Relaxed structures: Sc4AsS2

In Sc4AsS2, a fraction x of the As atoms was replaced by P. Every composition used one cell of 14 atoms with 2 of these sites, and the atoms and the lattice relaxed.

Sc4AsS2 (Cmcm), relaxed in PBEsol (Quantum ESPRESSO):
{"group": "Cmcm", "cell": {"a": 3.657, "b": 11.818, "c": 12.016}, "sites": [["As", "4c", 0, 0.1078, 0.75], ["S", "8f", 0, 0.3644, 0.5617], ["Sc", "4a", 0, 0, 0], ["Sc", "4c", 0, 0.4449, 0.75], ["Sc", "8f", 0, 0.2711, 0.121]]}

Sc8AsPS4 (Amm2), relaxed in PBEsol (Quantum ESPRESSO):
{"group": "Amm2", "cell": {"a": 11.982, "b": 3.628, "c": 11.789}, "sites": [["As", "2a", 0, 0, 0.8915], ["P", "2b", 0.5, 0, 0.1068], ["S", "4c", 0.1895, 0, 0.6349], ["S", "4c", 0.3146, 0, 0.3629], ["Sc", "2a", 0, 0, 0.5557], ["Sc", "2b", 0.5, 0, 0.4516], ["Sc", "4c", 0.1305, 0, 0.2717], ["Sc", "4c", 0.2618, 0, 0.003], ["Sc", "4c", 0.3746, 0, 0.7247]]}

Sc4PS2 (Cmcm), unstable to distortion according to a learned potential, relaxed in PBEsol (Quantum ESPRESSO):
{"group": "Cmcm", "cell": {"a": 3.6, "b": 11.773, "c": 11.916}, "sites": [["P", "4c", 0, 0.1072, 0.75], ["S", "8f", 0, 0.3632, 0.5635], ["Sc", "4a", 0, 0, 0], ["Sc", "4c", 0, 0.4513, 0.75], ["Sc", "8f", 0, 0.2758, 0.1232]]}
